Relaxed structures from a DFT study of Na on B's site in BAs (F-43m)

They can include metastable forms and reference structures, such as a clean host or a free molecule. Learned potentials proposed many of the starting structures, and made any amorphous part.

A periodic cell (As27B26Na, charge -1, net moment 1 μB), relaxed in DD-RSH-CAM:
54
Lattice="-7.1767 0 7.1767 0 7.1767 7.1767 -7.1767 7.1767 0" pbc="T T T"
Na -0.927 0.945 0.962
As -3.565 3.593 3.547
As -5.957 5.987 3.549
As -8.34 8.369 3.601
B -2.371 2.397 4.758
B -9.56 4.79 4.769
B -4.764 4.791 4.761
B -7.142 7.171 4.775
As -5.963 3.582 5.94
As -3.556 5.992 5.939
As -10.744 8.373 5.943
As -8.345 10.77 5.941
As -8.354 5.984 5.953
As -5.955 8.384 5.952
B -4.724 2.421 7.131
B -7.142 4.797 7.145
B -2.391 4.753 7.127
B -4.769 7.171 7.144
B -9.547 7.186 7.155
B -7.158 9.574 7.156
As -8.345 3.619 8.325
As -10.749 5.981 8.33
As -5.959 5.987 8.346
As -8.354 8.382 8.345
As -3.593 8.376 8.325
As -5.953 10.777 8.33
As -12.931 8.462 8.438
As -10.747 10.775 8.357
As -8.45 12.945 8.455
B -9.544 4.791 9.532
B -7.157 7.185 9.545
B -4.765 9.572 9.534
B -4.772 4.798 9.564
B -11.89 7.176 9.577
B -14.259 9.627 9.596
B -9.546 9.574 9.555
B -7.147 11.916 9.577
B -9.604 14.294 9.605
As -8.35 5.981 10.733
As -5.954 8.379 10.735
As -10.739 8.371 10.751
As -13.146 10.823 10.792
As -8.345 10.765 10.754
As -10.801 13.17 10.799
B -9.562 7.196 11.89
B -11.938 9.588 11.941
B -7.168 9.588 11.894
B -14.312 12.014 11.982
B -11.992 14.343 11.989
As -8.362 8.388 12.977
As -10.784 10.81 13.141
As -13.276 13.295 13.257
B -9.572 9.603 14.219
B -11.99 12.018 14.286

A periodic cell (As27B26Na), relaxed in DD-RSH-CAM:
54
Lattice="-7.1767 0 7.1767 0 7.1767 7.1767 -7.1767 7.1767 0" pbc="T T T"
B -4.772 2.406 2.414
B -2.417 0.038 2.45
B -7.144 4.76 2.451
As -3.568 3.61 3.598
As -5.966 5.995 3.596
As -8.359 8.389 3.597
B -7.161 2.452 4.779
B -9.559 4.795 4.8
B -4.768 4.805 4.795
B -11.904 7.198 4.778
B -7.167 7.187 4.797
B -9.549 9.587 4.797
As -5.966 3.615 5.979
As -8.362 5.993 5.986
As -3.61 6.012 5.992
As -10.74 8.389 5.98
As -5.968 8.385 5.985
As -8.341 10.743 5.993
Na -0.943 6.238 6.274
B -4.812 2.367 7.162
B -9.586 2.456 7.193
B -11.9 4.768 7.194
B -7.165 4.802 7.189
B -9.553 7.189 7.189
B -4.782 7.201 7.203
B -7.154 9.571 7.203
B -9.616 11.912 7.232
As -13.216 8.319 8.299
As -8.365 3.611 8.379
As -10.744 5.989 8.38
As -5.971 5.995 8.382
As -8.36 8.382 8.382
As -3.574 8.395 8.378
As -10.807 10.724 8.388
As -5.961 10.781 8.378
As -8.493 13.038 8.634
B -7.17 2.368 9.537
B -11.99 7.182 9.534
B -9.548 4.807 9.588
B -7.155 7.199 9.581
B -9.566 9.572 9.578
B -11.96 11.964 9.578
As -10.795 8.385 10.732
As -13.149 10.736 10.732
As -8.347 6.006 10.754
As -5.968 8.388 10.786
As -8.367 10.766 10.778
As -10.767 13.163 10.779
B -9.594 7.269 11.936
B -14.257 11.937 11.939
B -11.954 9.579 11.965
As -8.425 8.593 13.121
As -12.943 13.102 13.119
As -10.758 10.774 13.164
